Relaxed structures: Mg2CdZnO4

One point defect at a time was put into Mg2CdZnO4: Mg vacancy (site 2 of 2); Zn vacancy; Cd vacancy. The perfect cell has 32 atoms. Its lattice was held, and the atoms relaxed.

A neutral Mg vacancy (site 2 of 2) in Mg2CdZnO4 (P3m1), 32-atom cell, spin-polarized, relaxed in PBEsol (VASP):
{"group": "P3m1", "cell": {"a": 6.65, "c": 10.78}, "sites": [["Cd", "1c", "2/3", "1/3", 0.2574], ["Cd", "3d", 0.1638, 0.3275, 0.2569], ["Mg", "1a", 0, 0, 0.9751], ["Mg", "3d", 0.5001, 0.0003, 0.9844], ["Mg", "3d", 0.5022, 0.0043, 0.5146], ["O", "1a", 0, 0, 0.1599], ["O", "1a", 0, 0, 0.7199], ["O", "1c", "2/3", "1/3", 0.4616], ["O", "1c", "2/3", "1/3", 0.9345], ["O", "3d", 0.0004, 0.5002, 0.1665], ["O", "3d", 0.1684, 0.3367, 0.934], ["O", "3d", 0.1863, 0.3726, 0.4514], ["O", "3d", 0.5001, 0.0002, 0.6981], ["Zn", "1c", "2/3", "1/3", 0.7529], ["Zn", "3d", 0.1667, 0.3334, 0.7502]]}

A neutral Zn vacancy in Mg2CdZnO4 (P3m1), 32-atom cell, spin-polarized, relaxed in PBEsol (VASP):
{"group": "P3m1", "cell": {"a": 6.65, "c": 10.78}, "sites": [["Cd", "1a", 0, 0, 0.2529], ["Cd", "3d", 0.5002, 0.0004, 0.2559], ["Mg", "1b", "1/3", "2/3", 0.5119], ["Mg", "1b", "1/3", "2/3", 0.9846], ["Mg", "3d", 0.3326, 0.1663, 0.5136], ["Mg", "3d", 0.3355, 0.1677, 0.9804], ["O", "1a", 0, 0, 0.4588], ["O", "1a", 0, 0, 0.9541], ["O", "1b", "1/3", "2/3", 0.1671], ["O", "1b", "1/3", "2/3", 0.6961], ["O", "3d", 0.001, 0.5005, 0.4596], ["O", "3d", 0.002, 0.501, 0.9337], ["O", "3d", 0.3358, 0.1679, 0.1649], ["O", "3d", 0.364, 0.182, 0.6952], ["Zn", "3d", 0.0007, 0.5003, 0.7519]]}

A neutral Cd vacancy in Mg2CdZnO4 (P3m1), 32-atom cell, spin-polarized, relaxed in PBEsol (VASP):
{"group": "P3m1", "cell": {"a": 6.65, "c": 10.78}, "sites": [["Cd", "3d", 0.3323, 0.1662, 0.2553], ["Mg", "1c", "2/3", "1/3", 0.5113], ["Mg", "1c", "2/3", "1/3", 0.9844], ["Mg", "3d", 0.1668, 0.3336, 0.5115], ["Mg", "3d", 0.168, 0.3359, 0.982], ["O", "1b", "1/3", "2/3", 0.4882], ["O", "1b", "1/3", "2/3", 0.9263], ["O", "1c", "2/3", "1/3", 0.1671], ["O", "1c", "2/3", "1/3", 0.6958], ["O", "3d", 0.1635, 0.327, 0.6977], ["O", "3d", 0.165, 0.33, 0.1662], ["O", "3d", 0.3334, 0.1667, 0.4596], ["O", "3d", 0.3344, 0.1672, 0.934], ["Zn", "1b", "1/3", "2/3", 0.7397], ["Zn", "3d", 0.334, 0.167, 0.7518]]}
